Monoclinic NbTi2PdSi4 from first principles

NbTi2PdSi4 was derived from ZrTi2PtSi4 (Pm; itself made from TiSi by substitution) by replacing Pt by Pd, then replacing Zr by Nb.

How was it computed?
Structure relaxed by PBEsol in the program VASP. Relaxed separately: the machine-learned potential PET-OMat-S.

Computing times, on virtual CPUs of a shared server
Method | k-points | One run
PBEsol (VASP) | 8×10×6 | 4.3 min on 2 CPUs
r2SCAN+rVV10 (VASP) | 8×10×6 | 3.5 min on 8 CPUs
PET-OMat-S | n/a | under 1 s on 1 CPU
One run is the wall time to compute the 8-atom cell from scratch, at fixed geometry with those k-points, plus any analysis of its bands, orbitals and charges, which differs between methods.

The density of states is a broadened average over interpolated bands, and can be 20% or more from the value at the Fermi level itself.

What does the calculation predict?
Formation energy (eV/atom): PBEsol gives −0.608, PET-OMat-S gives −0.547
Volume per atom (Å³): PBEsol gives 14.74, PET-OMat-S gives 15.15
Bulk modulus (GPa): PET-OMat-S gives 146
Density of states at E_F (states/eV per atom): PBEsol gives 0.69

It has no band gap in PBEsol, and the states at the Fermi level are mainly Ti d and Nb d.

What is known of its stability?
At 0 K, PET-OMat-S finds no imaginary vibration in a supercell of 64 atoms.

Where are the atoms?
data_NbTi2PdSi4
_symmetry_space_group_name_H-M 'Pm'
_symmetry_Int_Tables_number 6
_cell_length_a 4.925
_cell_length_b 3.667
_cell_length_c 6.531
_cell_angle_alpha 90
_cell_angle_beta 90.23
_cell_angle_gamma 90
loop_
_atom_site_label
_atom_site_fract_x
_atom_site_fract_y
_atom_site_fract_z
Si1 0.8568 0.5 0.4482
Si2 0.1415 0 0.5546
Si3 0.3502 0 0.0478
Si4 0.6502 0.5 0.9617
Ti1 0.6214 0 0.6887
Ti2 0.1374 0.5 0.8197
Nb1 0.3684 0.5 0.3308
Pd1 0.8742 0 0.1486